Relaxed structures: Ba2MgBi2

In Ba2MgBi2, one Bi atom in 12 (8-fold site) was replaced by As or Sn. All runs used one cell of 30 atoms, in which the atoms and the lattice relaxed.

As substituting for Bi (8-fold site) in Ba2MgBi2 (Cmc21), 1 in 12, relaxed in r2SCAN:
30
Lattice="4.9886 -0.0163 -8.5452 -7.4809 -9.3632 -0.0166 -7.4814 9.3636 0.0187" pbc="T T T"
Ba -5.04 -0.655 -8.492
Ba -2.424 8.73 -8.446
Mg -2.501 1.717 -7.278
Mg 2.497 1.71 -7.277
Mg -7.474 1.64 -7.143
Bi -2.501 -6.218 -6.577
Bi 0.002 3.155 -6.625
Bi -4.979 3.15 -6.549
Bi -2.486 -1.187 -6.027
Bi 2.486 -1.189 -6.028
As -7.483 -1.038 -5.945
Ba -5.049 -3.785 -5.805
Ba -2.426 5.583 -5.783
Ba -0.003 -3.864 -5.696
Ba -5.026 0.549 -4.284
Ba -9.943 0.568 -4.274
Ba 0.006 0.628 -4.261
Mg -7.489 -1.726 -3.162
Mg -2.477 -1.735 -2.992
Mg -4.993 7.628 -2.985
Bi -9.96 -3.142 -2.356
Bi -5.006 -3.148 -2.39
Bi -7.474 6.204 -2.242
Bi -7.504 1.156 -1.751
Bi -2.475 1.14 -1.747
Bi -12.463 1.159 -1.716
Ba -7.474 -5.529 -1.467
Ba -9.995 3.824 -1.459
Ba -4.972 3.794 -1.537
Ba -5.001 -0.64 -0.013

As substituting for Bi (8-fold site) in Ba2MgBi2 (Cmc21), 1 in 12, relaxed in PBEsol:
30
Lattice="4.9431 -0.0127 -8.3926 -7.4127 -9.2286 -0.0126 -7.4134 9.2291 0.0145" pbc="T T T"
Ba -5.003 -0.632 -8.342
Ba -2.397 8.624 -8.302
Mg -2.483 1.692 -7.139
Mg 2.478 1.687 -7.138
Mg -7.405 1.631 -7.007
Bi 0.001 3.127 -6.512
Bi -2.482 -6.097 -6.423
Bi -4.93 3.137 -6.403
Bi -2.462 -1.19 -5.94
Bi 2.462 -1.191 -5.942
As -7.415 -1.04 -5.86
Ba -5.015 -3.726 -5.71
Ba -2.391 5.509 -5.695
Ba -0.003 -3.804 -5.59
Ba -9.853 0.542 -4.204
Ba -4.981 0.522 -4.215
Ba 0.007 0.613 -4.196
Mg -7.421 -1.703 -3.089
Mg -2.45 -1.712 -2.928
Mg -4.951 7.519 -2.926
Bi -9.872 -3.121 -2.295
Bi -4.959 -3.128 -2.327
Bi -7.405 6.089 -2.175
Bi -2.448 1.143 -1.738
Bi -12.35 1.168 -1.703
Bi -7.441 1.154 -1.74
Ba -4.924 3.736 -1.537
Ba -7.409 -5.441 -1.426
Ba -9.905 3.772 -1.435
Ba -4.954 -0.612 -0.019

As substituting for Bi (8-fold site) in Ba2MgBi2 (Cmc21), 1 in 12, relaxed in HSE06:
30
Lattice="4.978 -0.0151 -8.5526 -7.4654 -9.3283 -0.0156 -7.4658 9.3286 0.0172" pbc="T T T"
Ba -5.029 -0.645 -8.506
Ba -2.421 8.703 -8.462
Mg -2.496 1.701 -7.288
Mg 2.492 1.694 -7.287
Mg -7.459 1.626 -7.154
Bi -2.496 -6.198 -6.592
Bi -4.969 3.135 -6.565
Bi 0.001 3.138 -6.637
Bi -2.48 -1.189 -6.037
Bi 2.481 -1.19 -6.036
As -7.469 -1.037 -5.953
Ba -5.04 -3.782 -5.791
Ba -2.42 5.552 -5.766
Ba -0.003 -3.862 -5.681
Ba -5.017 0.545 -4.295
Ba -9.921 0.565 -4.284
Ba 0.006 0.621 -4.269
Mg -7.474 -1.709 -3.162
Mg -2.473 -1.719 -3
Mg -4.982 7.611 -2.992
Bi -9.94 -3.126 -2.362
Bi -4.996 -3.133 -2.399
Bi -7.458 6.187 -2.254
Bi -2.471 1.142 -1.752
Bi -7.488 1.157 -1.757
Bi -12.437 1.16 -1.72
Ba -7.459 -5.497 -1.452
Ba -4.963 3.791 -1.519
Ba -9.973 3.821 -1.443
Ba -4.99 -0.635 -0.018

Sn substituting for Bi (8-fold site) in Ba2MgBi2 (Cmc21), 1 in 12, relaxed in r2SCAN:
30
Lattice="4.9825 0.0009 -8.6758 -7.4729 -9.3971 0.0015 -7.4726 9.3969 -0.0004" pbc="T T T"
Ba -4.995 -0.63 -8.671
Ba -0.011 -0.624 -8.667
Ba -2.466 8.77 -8.669
Mg -2.502 1.735 -7.388
Mg 2.499 1.727 -7.391
Mg -7.467 1.668 -7.326
Bi -2.496 -6.231 -6.714
Bi 0.001 3.132 -6.707
Bi -4.976 3.171 -6.691
Sn -7.47 -1.152 -6.113
Bi -2.509 -1.172 -6.108
Bi 2.509 -1.174 -6.119
Ba -5.009 -3.858 -5.823
Ba -0.001 -3.867 -5.822
Ba -2.46 5.542 -5.817
Ba -9.949 0.646 -4.318
Ba -5 0.637 -4.309
Ba 0.003 0.618 -4.318
Mg -7.478 -1.739 -3.148
Mg -2.499 -1.737 -3.051
Mg -4.97 7.667 -3.057
Bi -9.962 -3.161 -2.369
Bi -4.984 -3.152 -2.366
Bi -7.473 6.248 -2.387
Bi -12.451 1.187 -1.787
Bi -7.478 1.177 -1.757
Bi -2.489 1.169 -1.775
Ba -7.466 -5.532 -1.474
Ba -9.966 3.866 -1.456
Ba -4.986 3.875 -1.463

Sn substituting for Bi (8-fold site) in Ba2MgBi2 (Cmc21), 1 in 12, relaxed in PBEsol:
30
Lattice="4.9392 0.0054 -8.5301 -7.4081 -9.2441 0.0063 -7.4075 9.2436 -0.0051" pbc="T T T"
Ba -4.952 -0.602 -8.52
Ba -0.008 -0.589 -8.521
Ba -2.445 8.638 -8.528
Mg -2.48 1.708 -7.256
Mg 2.481 1.701 -7.257
Mg -7.406 1.644 -7.198
Bi -2.475 -6.102 -6.57
Bi -4.934 3.146 -6.573
Bi 0.002 3.104 -6.58
Sn -7.406 -1.158 -6.033
Bi -2.485 -1.172 -6.024
Bi 2.486 -1.175 -6.034
Ba -4.969 -3.792 -5.718
Ba 0 -3.799 -5.739
Ba -2.436 5.453 -5.727
Ba -9.862 0.614 -4.252
Ba -4.958 0.616 -4.248
Ba 0.004 0.596 -4.249
Mg -7.411 -1.705 -3.084
Mg -2.479 -1.703 -2.993
Mg -4.926 7.546 -2.999
Bi -9.873 -3.129 -2.313
Bi -4.942 -3.12 -2.303
Bi -7.408 6.123 -2.343
Bi -12.344 1.189 -1.768
Bi -2.466 1.174 -1.762
Bi -7.413 1.171 -1.747
Ba -7.402 -5.435 -1.437
Ba -9.876 3.806 -1.448
Ba -4.945 3.82 -1.44

Sn substituting for Bi (8-fold site) in Ba2MgBi2 (Cmc21), 1 in 12, relaxed in HSE06:
30
Lattice="4.9677 0.0024 -8.6877 -7.4518 -9.3591 0.0025 -7.4521 9.3593 -0.0029" pbc="T T T"
Mg -7.446 1.653 -7.35
Mg -2.497 1.716 -7.406
Mg 2.491 1.707 -7.408
Bi -2.488 -6.212 -6.733
Bi 0 3.115 -6.724
Bi -4.965 3.154 -6.707
Sn -7.449 -1.153 -6.122
Bi -2.508 -1.17 -6.117
Bi 2.506 -1.173 -6.129
Ba -4.99 -3.86 -5.808
Ba -0.003 -3.862 -5.809
Ba -2.459 5.503 -5.806
Ba -9.922 0.647 -4.326
Ba -4.984 0.639 -4.314
Ba 0.002 0.615 -4.328
Mg -7.457 -1.719 -3.156
Mg -2.494 -1.716 -3.059
Mg -4.955 7.649 -3.067
Bi -9.935 -3.145 -2.383
Bi -4.97 -3.135 -2.378
Bi -7.453 6.228 -2.402
Bi -12.416 1.19 -1.795
Bi -7.456 1.179 -1.762
Bi -2.483 1.171 -1.78
Ba -7.445 -5.495 -1.456
Ba -9.939 3.865 -1.435
Ba -4.973 3.876 -1.441
Ba -9.948 -0.628 -0.009
Ba -4.979 -0.622 0
Ba -7.429 8.736 -0.009
